Relaxed structures: Ir4RhAl5

Films of Ir4RhAl5 with (110) faces were cut to different thicknesses. Each has the bulk's composition, and bare surfaces. The in-plane lattice was held at the bulk's, and all atoms relaxed.

Ir4RhAl5 (P4/mmm), relaxed in PBEsol (VASP):
{"group": "P4/mmm", "cell": {"a": 2.989, "c": 14.908}, "sites": [["Al", "1d", 0.5, 0.5, 0.5], ["Al", "2h", 0.5, 0.5, 0.098], ["Al", "2h", 0.5, 0.5, 0.2992], ["Ir", "2g", 0, 0, 0.1992], ["Ir", "2g", 0, 0, 0.3998], ["Rh", "1a", 0, 0, 0]]}

The (110) surface of Ir4RhAl5 (P4/mmm), 4.2 Å film, relaxed in r2SCAN (VASP):
20
Lattice="14.9303 0 0 0 4.2327 0 0 0 15.1139" pbc="T T F"
Al 1.532 0 6.52
Al 4.507 0 6.474
Al 7.465 0 6.474
Al 10.424 0 6.474
Al 13.398 0 6.52
Ir 3.015 2.116 6.535
Ir 5.984 2.116 6.533
Ir 8.946 2.116 6.533
Ir 11.916 2.116 6.535
Rh 0 2.116 6.552
Rh 0 0 8.562
Ir 3.015 0 8.579
Ir 5.984 0 8.581
Ir 8.946 0 8.581
Ir 11.916 0 8.579
Al 1.532 2.116 8.594
Al 4.507 2.116 8.64
Al 7.465 2.116 8.64
Al 10.424 2.116 8.64
Al 13.398 2.116 8.594

The (110) surface of Ir4RhAl5 (P4/mmm), 4.2 Å film, relaxed in PBEsol (VASP):
20
Lattice="14.9085 0 0 0 4.2277 0 0 0 15.1139" pbc="T T F"
Al 4.502 0 6.446
Al 7.454 0 6.445
Al 10.406 0 6.446
Al 1.527 0 6.498
Al 13.382 0 6.498
Ir 5.977 2.114 6.547
Ir 8.931 2.114 6.547
Rh 0 2.114 6.568
Ir 3.014 2.114 6.55
Ir 11.894 2.114 6.55
Rh 0 0 8.545
Ir 3.014 0 8.564
Ir 5.977 0 8.567
Ir 8.931 0 8.567
Ir 11.894 0 8.564
Al 1.527 2.114 8.616
Al 13.382 2.114 8.616
Al 4.502 2.114 8.668
Al 7.454 2.114 8.669
Al 10.406 2.114 8.668

The (110) surface of Ir4RhAl5 (P4/mmm), 6.3 Å film, relaxed in r2SCAN (VASP):
30
Lattice="14.9303 0 0 0 4.2327 0 0 0 17.2278" pbc="T T F"
Al 4.498 0 6.421
Al 7.465 0 6.411
Al 10.432 0 6.421
Al 1.526 0 6.464
Al 13.404 0 6.464
Rh 0 2.116 6.583
Ir 2.998 2.116 6.591
Ir 5.983 2.116 6.579
Ir 8.948 2.116 6.579
Ir 11.932 2.116 6.591
Rh 0 0 8.614
Ir 2.994 0 8.614
Ir 5.976 0 8.614
Ir 8.954 0 8.614
Ir 11.936 0 8.614
Al 1.487 2.116 8.614
Al 4.492 2.116 8.614
Al 7.465 2.116 8.614
Al 10.438 2.116 8.614
Al 13.443 2.116 8.614
Rh 0 2.116 10.645
Ir 2.998 2.116 10.637
Ir 5.983 2.116 10.649
Ir 8.948 2.116 10.649
Ir 11.932 2.116 10.637
Al 1.526 0 10.764
Al 4.498 0 10.806
Al 7.465 0 10.816
Al 10.432 0 10.806
Al 13.404 0 10.764

The (110) surface of Ir4RhAl5 (P4/mmm), 6.3 Å film, relaxed in PBEsol (VASP):
30
Lattice="14.9085 0 0 0 4.2277 0 0 0 17.2278" pbc="T T F"
Al 4.489 0 6.412
Al 7.454 0 6.403
Al 10.42 0 6.412
Al 1.518 0 6.454
Al 13.391 0 6.454
Rh 0 2.114 6.591
Ir 2.993 2.114 6.598
Ir 5.973 2.114 6.585
Ir 8.936 2.114 6.585
Ir 11.916 2.114 6.598
Rh 0 0 8.614
Ir 2.988 0 8.614
Ir 5.967 0 8.614
Ir 8.942 0 8.614
Ir 11.921 0 8.614
Al 1.481 2.114 8.614
Al 4.485 2.114 8.614
Al 7.454 2.114 8.614
Al 10.424 2.114 8.614
Al 13.428 2.114 8.614
Rh 0 2.114 10.637
Ir 2.993 2.114 10.63
Ir 5.973 2.114 10.643
Ir 8.936 2.114 10.643
Ir 11.916 2.114 10.63
Al 1.518 0 10.774
Al 4.489 0 10.816
Al 7.454 0 10.825
Al 10.42 0 10.816
Al 13.391 0 10.774

The (110) surface of Ir4RhAl5 (P4/mmm), 8.5 Å film, relaxed in r2SCAN (VASP):
40
Lattice="14.9303 0 0 0 4.2327 0 0 0 19.3418" pbc="T T F"
Al 1.542 0 6.442
Al 4.503 0 6.397
Al 7.465 0 6.371
Al 10.427 0 6.397
Al 13.389 0 6.442
Rh 0 2.116 6.577
Ir 3.005 2.116 6.595
Ir 5.986 2.116 6.581
Ir 8.944 2.116 6.581
Ir 11.925 2.116 6.595
Rh 0 0 8.636
Al 1.483 2.116 8.59
Al 4.49 2.116 8.595
Al 7.465 2.116 8.593
Al 10.44 2.116 8.595
Al 13.447 2.116 8.59
Ir 2.983 0 8.659
Ir 5.975 0 8.65
Ir 8.955 0 8.65
Ir 11.947 0 8.659
Al 4.49 0 10.747
Al 7.465 0 10.749
Al 10.44 0 10.747
Rh 0 2.116 10.706
Ir 2.983 2.116 10.682
Ir 5.975 2.116 10.692
Ir 8.955 2.116 10.692
Ir 11.947 2.116 10.682
Al 1.483 0 10.752
Al 13.447 0 10.752
Ir 3.005 0 12.747
Ir 11.925 0 12.747
Rh 0 0 12.764
Ir 5.986 0 12.76
Ir 8.944 0 12.76
Al 1.542 2.116 12.899
Al 4.503 2.116 12.944
Al 10.427 2.116 12.944
Al 13.389 2.116 12.899
Al 7.465 2.116 12.971

The (110) surface of Ir4RhAl5 (P4/mmm), 8.5 Å film, relaxed in PBEsol (VASP):
40
Lattice="14.9085 0 0 0 4.2277 0 0 0 19.3418" pbc="T T F"
Al 1.529 0 6.427
Al 4.489 0 6.386
Al 7.454 0 6.363
Al 10.42 0 6.386
Al 13.38 0 6.427
Rh 0 2.114 6.593
Ir 2.995 2.114 6.604
Ir 5.974 2.114 6.591
Ir 8.934 2.114 6.591
Ir 11.913 2.114 6.604
Rh 0 0 8.634
Ir 5.965 0 8.647
Ir 8.943 0 8.647
Al 1.477 2.114 8.6
Al 4.48 2.114 8.604
Al 7.454 2.114 8.602
Al 10.429 2.114 8.604
Al 13.431 2.114 8.6
Ir 2.976 0 8.656
Ir 11.932 0 8.656
Al 1.477 0 10.741
Al 4.48 0 10.738
Al 7.454 0 10.74
Al 10.429 0 10.738
Al 13.431 0 10.741
Rh 0 2.114 10.708
Ir 2.976 2.114 10.686
Ir 5.965 2.114 10.695
Ir 8.943 2.114 10.695
Ir 11.932 2.114 10.686
Rh 0 0 12.749
Ir 2.995 0 12.737
Ir 11.913 0 12.737
Ir 5.974 0 12.751
Ir 8.934 0 12.751
Al 1.529 2.114 12.915
Al 13.38 2.114 12.915
Al 4.489 2.114 12.956
Al 7.454 2.114 12.979
Al 10.42 2.114 12.956
